Relaxed structures: MoAl2

Films of MoAl2 with (001) faces were cut to different thicknesses. Each has the bulk's composition, and bare surfaces. Indices refer to the conventional cell of the ordered crystal (Cmcm). The in-plane lattice was held at the bulk's, and all atoms relaxed.

MoAl2 (Cmcm), relaxed in PBEsol:
{"group": "Cmcm", "cell": {"a": 3.676, "b": 13.254, "c": 3.669}, "sites": [["Al", "4c", 0, 0.2522, 0.25], ["Al", "4c", 0, 0.4294, 0.75], ["Mo", "4c", 0, 0.0962, 0.75]]}

MoAl2 (Cmcm), relaxed in r2SCAN+D3(BJ):
{"group": "Cmcm", "cell": {"a": 3.672, "b": 13.211, "c": 3.658}, "sites": [["Al", "4c", 0, 0.2523, 0.25], ["Al", "4c", 0, 0.4289, 0.75], ["Mo", "4c", 0, 0.0962, 0.75]]}

The (001) surface of MoAl2 (Cmcm), 5.5 Å film, relaxed in r2SCAN:
9
Lattice="6.8974 0.0007 0 -0.9852 3.5517 0 0 0 16.6695" pbc="T T F"
Al 3.326 0.923 6.464
Al 0.31 1.998 6.5
Mo 4.742 3.228 6.549
Mo 1.191 0.33 8.335
Al 5.429 1.506 8.335
Al 2.684 2.657 8.335
Mo 4.742 3.228 10.121
Al 3.326 0.923 10.206
Al 0.31 1.998 10.17

The (001) surface of MoAl2 (Cmcm), 5.5 Å film, relaxed in PBEsol:
9
Lattice="6.8774 0 0 -0.9827 3.5427 0 0 0 16.6695" pbc="T T F"
Al 3.311 0.918 6.449
Al 0.317 1.996 6.474
Mo 4.736 3.221 6.574
Mo 1.16 0.322 8.335
Al 5.427 1.505 8.335
Al 2.665 2.647 8.335
Mo 4.736 3.221 10.095
Al 3.311 0.918 10.221
Al 0.317 1.996 10.195

The (001) surface of MoAl2 (Cmcm), 5.5 Å film, relaxed in r2SCAN+D3(BJ):
9
Lattice="6.8557 -0.0036 0 -0.9814 3.5382 0 0 0 16.6695" pbc="T T F"
Al 3.294 0.914 6.458
Al 0.32 1.994 6.49
Mo 4.713 3.212 6.543
Mo 1.174 0.326 8.335
Al 5.397 1.497 8.335
Al 2.667 2.645 8.335
Mo 4.713 3.212 10.126
Al 3.294 0.914 10.211
Al 0.32 1.994 10.179

The (001) surface of MoAl2 (Cmcm), 7.3 Å film, relaxed in r2SCAN:
12
Lattice="6.8974 0.0007 0 -0.9852 3.5517 0 0 0 18.5042" pbc="T T F"
Al 3.317 0.92 6.464
Al 0.251 1.982 6.494
Mo 4.718 3.221 6.591
Mo 1.218 0.338 8.298
Al 2.677 2.655 8.285
Al 5.44 1.509 8.39
Al 0.472 2.043 10.114
Al 3.235 0.897 10.219
Mo 4.694 3.215 10.206
Mo 1.194 0.331 11.913
Al 5.661 1.57 12.01
Al 2.596 2.632 12.041

The (001) surface of MoAl2 (Cmcm), 7.3 Å film, relaxed in PBEsol:
12
Lattice="6.8774 0 0 -0.9827 3.5427 0 0 0 18.5042" pbc="T T F"
Al 3.305 0.917 6.448
Al 0.26 1.98 6.474
Mo 4.716 3.216 6.618
Mo 1.202 0.333 8.302
Al 2.668 2.648 8.282
Al 5.428 1.506 8.394
Al 0.467 2.037 10.11
Al 3.227 0.895 10.222
Mo 4.693 3.209 10.202
Mo 1.179 0.327 11.886
Al 5.635 1.563 12.03
Al 2.59 2.626 12.056

The (001) surface of MoAl2 (Cmcm), 7.3 Å film, relaxed in r2SCAN+D3(BJ):
12
Lattice="6.8557 -0.0036 0 -0.9814 3.5382 0 0 0 18.5042" pbc="T T F"
Al 3.285 0.911 6.46
Al 0.269 1.98 6.491
Mo 4.69 3.206 6.582
Mo 1.207 0.335 8.305
Al 2.661 2.643 8.288
Al 5.409 1.5 8.382
Al 0.465 2.034 10.122
Al 3.213 0.891 10.217
Mo 4.668 3.2 10.199
Mo 1.184 0.328 11.922
Al 5.605 1.555 12.013
Al 2.589 2.623 12.045

The (001) surface of MoAl2 (Cmcm), 9.2 Å film, relaxed in r2SCAN:
15
Lattice="6.8974 0.0007 0 -0.9852 3.5517 0 0 0 20.3389" pbc="T T F"
Al 3.339 0.926 6.44
Al 0.28 1.99 6.494
Mo 4.732 3.225 6.572
Mo 1.225 0.34 8.332
Al 2.683 2.657 8.268
Al 5.47 1.517 8.367
Al 3.218 0.893 10.169
Al 0.438 2.034 10.169
Mo 4.682 3.211 10.169
Mo 1.225 0.34 12.007
Al 5.47 1.517 11.972
Al 2.683 2.657 12.071
Al 0.28 1.99 13.845
Mo 4.732 3.225 13.767
Al 3.339 0.926 13.899

The (001) surface of MoAl2 (Cmcm), 9.2 Å film, relaxed in PBEsol:
15
Lattice="6.8774 0 0 -0.9827 3.5427 0 0 0 20.3389" pbc="T T F"
Al 3.332 0.924 6.428
Al 0.279 1.985 6.48
Mo 4.724 3.218 6.601
Mo 1.209 0.335 8.341
Al 2.67 2.648 8.266
Al 5.46 1.515 8.377
Al 3.202 0.888 10.169
Al 0.445 2.031 10.169
Mo 4.671 3.203 10.169
Mo 1.209 0.335 11.998
Al 5.46 1.515 11.962
Al 2.67 2.648 12.073
Mo 4.724 3.218 13.738
Al 3.332 0.924 13.911
Al 0.279 1.985 13.859

The (001) surface of MoAl2 (Cmcm), 9.2 Å film, relaxed in r2SCAN+D3(BJ):
15
Lattice="6.8557 -0.0036 0 -0.9814 3.5382 0 0 0 20.3389" pbc="T T F"
Al 3.305 0.917 6.441
Al 0.292 1.986 6.496
Mo 4.703 3.21 6.57
Mo 1.213 0.336 8.338
Al 2.667 2.645 8.275
Al 5.434 1.507 8.366
Al 3.197 0.887 10.169
Al 0.435 2.026 10.169
Mo 4.653 3.196 10.169
Mo 1.213 0.336 12.001
Al 5.434 1.507 11.973
Al 2.667 2.645 12.064
Al 0.292 1.986 13.843
Mo 4.703 3.21 13.769
Al 3.305 0.917 13.898

The (001) surface of MoAl2 (Cmcm), 11.0 Å film, relaxed in r2SCAN:
18
Lattice="6.8974 0.0007 0 -0.9852 3.5517 0 0 0 22.1736" pbc="T T F"
Al 3.328 0.923 6.435
Al 0.264 1.986 6.499
Mo 4.717 3.221 6.579
Mo 1.216 0.337 8.326
Al 2.665 2.652 8.258
Al 5.45 1.512 8.371
Al 3.215 0.892 10.157
Al 0.42 2.029 10.155
Mo 4.681 3.211 10.191
Mo 1.231 0.341 11.982
Al 5.493 1.524 12.019
Al 2.698 2.661 12.017
Al 0.463 2.041 13.803
Mo 4.696 3.215 13.848
Al 3.248 0.901 13.916
Mo 1.195 0.331 15.595
Al 5.648 1.567 15.674
Al 2.584 2.629 15.739

The (001) surface of MoAl2 (Cmcm), 11.0 Å film, relaxed in PBEsol:
18
Lattice="6.8774 0 0 -0.9827 3.5427 0 0 0 22.1736" pbc="T T F"
Al 3.323 0.922 6.424
Al 0.268 1.982 6.486
Mo 4.715 3.215 6.609
Mo 1.201 0.333 8.337
Al 2.653 2.644 8.256
Al 5.439 1.509 8.382
Al 3.201 0.888 10.156
Al 0.424 2.025 10.16
Mo 4.672 3.203 10.194
Mo 1.223 0.339 11.98
Al 5.47 1.517 12.013
Al 2.694 2.655 12.017
Al 0.455 2.034 13.792
Mo 4.694 3.21 13.836
Al 3.242 0.899 13.918
Mo 1.18 0.327 15.565
Al 5.627 1.561 15.687
Al 2.572 2.621 15.749

The (001) surface of MoAl2 (Cmcm), 11.0 Å film, relaxed in r2SCAN+D3(BJ):
18
Lattice="6.8557 -0.0036 0 -0.9814 3.5382 0 0 0 22.1736" pbc="T T F"
Al 3.296 0.914 6.441
Al 0.279 1.982 6.505
Mo 4.689 3.206 6.581
Mo 1.205 0.334 8.337
Al 2.65 2.64 8.269
Al 5.417 1.502 8.373
Al 3.195 0.886 10.161
Al 0.422 2.022 10.16
Mo 4.654 3.196 10.192
Mo 1.221 0.339 11.982
Al 5.452 1.512 12.013
Al 2.68 2.648 12.013
Al 0.458 2.032 13.801
Mo 4.669 3.2 13.837
Al 3.224 0.894 13.904
Mo 1.185 0.329 15.593
Al 5.596 1.552 15.669
Al 2.579 2.62 15.733
